Relaxed structures: BiInSe3

Films of BiInSe3 with (010) faces were cut to different thicknesses. Each has the bulk's composition, and bare surfaces. Indices refer to the conventional cell of the ordered crystal (Pnma). The in-plane lattice was held at the bulk's, and all atoms relaxed.

The (010) surface of BiInSe3 (Pnma), 4.1 Å film, relaxed in HSE06:
20
Lattice="14.0408 0 0 0 9.8917 0 0 0 15.0389" pbc="T T F"
Se 12.073 2.073 5.578
Se 8.989 7.019 5.578
Se 6.679 3.686 6.068
Se 0.342 8.632 6.068
Se 1.75 4.468 6.724
Se 5.271 9.413 6.724
Bi 12.077 0.013 7.165
Bi 8.984 4.959 7.165
In 13.508 3.388 7.304
In 7.553 8.334 7.304
In 6.488 1.558 7.735
In 0.533 6.504 7.735
Bi 5.057 4.933 7.874
Bi 1.964 9.879 7.874
Se 8.77 0.478 8.314
Se 12.291 5.424 8.314
Se 13.699 1.26 8.971
Se 7.362 6.205 8.971
Se 5.052 2.873 9.461
Se 1.968 7.819 9.461

The (010) surface of BiInSe3 (Pnma), 4.1 Å film, relaxed in PBEsol:
20
Lattice="13.483 0 0 0 9.8144 0 0 0 15.0389" pbc="T T F"
Se 11.26 2.196 5.827
Se 8.964 7.103 5.827
Se 6.486 3.723 6.009
Se 0.256 8.63 6.009
Se 1.668 4.419 6.555
Se 5.073 9.326 6.555
Bi 11.397 0.023 7.301
Bi 8.827 4.93 7.301
In 12.965 3.308 7.455
In 7.259 8.215 7.455
In 6.224 1.599 7.584
In 0.518 6.506 7.584
Bi 4.656 4.885 7.738
Bi 2.086 9.792 7.738
Se 8.41 0.488 8.484
Se 11.815 5.395 8.484
Se 13.227 1.184 9.03
Se 6.997 6.091 9.03
Se 4.519 2.711 9.212
Se 2.223 7.619 9.212

The (010) surface of BiInSe3 (Pnma), 4.1 Å film, relaxed in r2SCAN:
20
Lattice="13.9108 0 0 0 9.8989 0 0 0 15.0389" pbc="T T F"
Se 11.761 2.125 5.752
Se 9.105 7.074 5.752
Se 6.699 3.712 6.026
Se 0.257 8.662 6.026
Se 1.694 4.456 6.605
Se 5.261 9.406 6.605
Bi 11.89 0.011 7.285
Bi 8.976 4.96 7.285
In 13.371 3.376 7.386
In 7.495 8.325 7.386
In 6.416 1.574 7.653
In 0.539 6.523 7.653
Bi 4.934 4.939 7.754
Bi 2.021 9.888 7.754
Se 8.65 0.493 8.434
Se 12.217 5.443 8.434
Se 13.654 1.237 9.013
Se 7.212 6.186 9.013
Se 4.806 2.825 9.287
Se 2.149 7.774 9.287

The (010) surface of BiInSe3 (Pnma), 6.1 Å film, relaxed in HSE06:
30
Lattice="14.0408 0 0 0 9.8917 0 0 0 17.0779" pbc="T T F"
Se 12.629 1.486 5.624
Se 8.432 6.432 5.624
Se 5.788 0.241 6.39
Bi 6.008 4.796 6.437
Se 1.233 5.187 6.39
Bi 1.013 9.742 6.437
In 13.372 3.628 6.618
In 7.689 8.574 6.618
Se 8.093 3.186 6.755
Se 12.968 8.131 6.755
Bi 12.062 0.204 8.539
Se 0.68 1.561 8.539
In 6.503 1.599 8.539
Se 4.607 3.45 8.539
Se 11.899 4.694 8.539
Bi 8.999 5.15 8.539
In 0.518 6.545 8.539
Se 6.34 6.507 8.539
Se 2.413 8.396 8.539
Se 9.162 9.64 8.539
Se 8.093 3.186 10.323
Se 12.968 8.131 10.323
In 13.372 3.628 10.46
In 7.689 8.574 10.46
Bi 6.008 4.796 10.64
Bi 1.013 9.742 10.64
Se 5.788 0.241 10.687
Se 1.233 5.187 10.687
Se 12.629 1.486 11.454
Se 8.432 6.432 11.454

The (010) surface of BiInSe3 (Pnma), 6.1 Å film, relaxed in PBEsol:
30
Lattice="13.483 0 0 0 9.8144 0 0 0 17.0779" pbc="T T F"
Se 12.255 1.452 5.676
Se 7.969 6.359 5.676
Se 5.297 0.27 6.39
Bi 5.496 4.718 6.442
Se 1.444 5.177 6.39
Bi 1.246 9.625 6.442
Se 7.638 3.156 6.742
In 13.031 3.602 6.65
Se 12.587 8.063 6.742
In 7.193 8.509 6.65
Bi 11.68 0.252 8.539
Se 0.818 1.538 8.539
In 6.139 1.596 8.539
Se 4.141 3.379 8.539
Se 11.55 4.724 8.539
Bi 8.544 5.159 8.539
Se 5.923 6.445 8.539
In 0.603 6.503 8.539
Se 2.6 8.286 8.539
Se 8.674 9.632 8.539
Se 7.638 3.156 10.336
Se 12.587 8.063 10.336
In 13.031 3.602 10.427
In 7.193 8.509 10.427
Bi 5.496 4.718 10.636
Bi 1.246 9.625 10.636
Se 5.297 0.27 10.687
Se 1.444 5.177 10.687
Se 12.255 1.452 11.402
Se 7.969 6.359 11.402

The (010) surface of BiInSe3 (Pnma), 6.1 Å film, relaxed in r2SCAN:
30
Lattice="13.9108 0 0 0 9.8989 0 0 0 17.0779" pbc="T T F"
Se 12.507 1.496 5.62
Se 8.36 6.446 5.62
Se 5.661 0.234 6.401
Bi 5.896 4.79 6.435
Se 1.294 5.183 6.401
Bi 1.059 9.739 6.435
In 13.297 3.625 6.614
In 7.569 8.574 6.614
Se 8.002 3.184 6.744
Se 12.864 8.133 6.744
Bi 11.945 0.226 8.539
Se 0.721 1.578 8.539
In 6.441 1.603 8.539
Se 4.499 3.433 8.539
Se 11.822 4.713 8.539
Bi 8.921 5.176 8.539
Se 6.235 6.528 8.539
In 0.514 6.552 8.539
Se 2.457 8.383 8.539
Se 9.045 9.662 8.539
Se 8.002 3.184 10.334
Se 12.864 8.133 10.334
In 13.297 3.625 10.464
In 7.569 8.574 10.464
Bi 5.896 4.79 10.643
Bi 1.059 9.739 10.643
Se 5.661 0.234 10.677
Se 1.294 5.183 10.677
Se 12.507 1.496 11.458
Se 8.36 6.446 11.458

The (010) surface of BiInSe3 (Pnma), 8.2 Å film, relaxed in HSE06:
40
Lattice="14.0408 0 0 0 9.8917 0 0 0 19.1168" pbc="T T F"
Se 11.96 1.839 5.773
Se 9.101 6.784 5.773
Se 1.644 4.73 6.19
Se 5.377 9.676 6.19
Se 7.149 3.222 6.397
Se 13.912 8.168 6.397
In 13.649 3.373 6.885
Bi 4.945 4.654 6.945
In 7.412 8.319 6.885
Bi 2.076 9.6 6.945
Bi 12.281 0.131 7.798
Bi 8.78 5.077 7.798
In 6.175 1.248 8.216
In 0.846 6.193 8.216
Se 8.575 0.107 8.54
Se 0.558 1.403 8.546
Se 12.487 5.053 8.54
Se 6.463 6.349 8.546
Se 4.286 2.978 8.899
Se 2.734 7.924 8.899
Se 11.307 1.968 10.218
Se 9.754 6.913 10.218
Se 7.578 3.543 10.571
Se 1.554 4.839 10.577
Se 13.483 8.489 10.571
Se 5.466 9.785 10.577
In 13.195 3.698 10.901
In 7.866 8.644 10.901
Bi 5.261 4.815 11.319
Bi 1.76 9.761 11.319
Bi 11.965 0.291 12.172
In 6.628 1.572 12.232
Bi 9.096 5.237 12.172
In 0.392 6.518 12.232
Se 0.129 1.724 12.72
Se 6.892 6.67 12.72
Se 8.664 0.215 12.927
Se 12.397 5.161 12.927
Se 4.939 3.107 13.343
Se 2.081 8.053 13.343

The (010) surface of BiInSe3 (Pnma), 8.2 Å film, relaxed in PBEsol:
40
Lattice="13.483 0 0 0 9.8144 0 0 0 19.1168" pbc="T T F"
Se 11.133 1.933 6.001
Se 9.091 6.84 6.001
Se 1.53 4.709 6.152
Se 5.211 9.616 6.152
Se 6.948 3.269 6.401
Se 13.276 8.177 6.401
In 13.025 3.331 6.974
Bi 4.706 4.696 6.951
In 7.2 8.238 6.974
Bi 2.035 9.603 6.951
Bi 11.575 0.142 7.951
Bi 8.65 5.049 7.951
In 6.007 1.344 8.141
In 0.734 6.251 8.141
Se 0.509 1.421 8.627
Se 6.233 6.328 8.627
Se 8.327 0.106 8.659
Se 11.898 5.013 8.659
Se 4.001 2.94 8.851
Se 2.741 7.848 8.851
Se 10.742 1.967 10.266
Se 9.482 6.874 10.266
Se 7.25 3.486 10.49
Se 1.585 4.801 10.458
Se 12.974 8.393 10.49
Se 5.156 9.708 10.458
In 12.749 3.563 10.976
In 7.476 8.471 10.976
Bi 4.833 4.765 11.166
Bi 1.908 9.673 11.166
In 6.283 1.576 12.143
In 0.458 6.483 12.143
Bi 11.448 0.211 12.166
Bi 8.777 5.118 12.166
Se 0.207 1.638 12.716
Se 6.535 6.545 12.716
Se 8.272 0.198 12.964
Se 11.952 5.105 12.964
Se 4.392 2.974 13.115
Se 2.35 7.881 13.115

The (010) surface of BiInSe3 (Pnma), 8.2 Å film, relaxed in r2SCAN:
40
Lattice="13.9108 0 0 0 9.8989 0 0 0 19.1168" pbc="T T F"
Se 11.572 1.911 5.937
Se 9.294 6.86 5.937
Se 1.534 4.721 6.138
Se 5.422 9.671 6.138
Se 7.224 3.245 6.41
Se 13.642 8.194 6.41
In 13.422 3.378 6.903
Bi 4.994 4.68 6.862
In 7.444 8.327 6.903
Bi 1.962 9.629 6.862
Bi 12.004 0.153 7.912
Bi 8.862 5.103 7.912
In 6.173 1.276 8.155
In 0.783 6.226 8.155
Se 0.513 1.414 8.527
Se 6.442 6.363 8.527
Se 8.548 0.102 8.618
Se 12.318 5.052 8.618
Se 4.222 2.982 8.779
Se 2.733 7.932 8.779
Se 11.177 1.967 10.338
Se 9.689 6.917 10.338
Se 1.593 4.847 10.499
Se 5.362 9.797 10.499
Se 7.469 3.536 10.589
Se 13.398 8.485 10.589
In 13.128 3.673 10.962
In 7.738 8.623 10.962
Bi 5.049 4.796 11.204
Bi 1.906 9.746 11.204
In 6.467 1.572 12.214
In 0.489 6.521 12.214
Bi 11.949 0.27 12.255
Bi 8.917 5.219 12.255
Se 0.269 1.704 12.707
Se 6.687 6.654 12.707
Se 8.489 0.228 12.979
Se 12.377 5.178 12.979
Se 4.617 3.039 13.179
Se 2.339 7.988 13.179
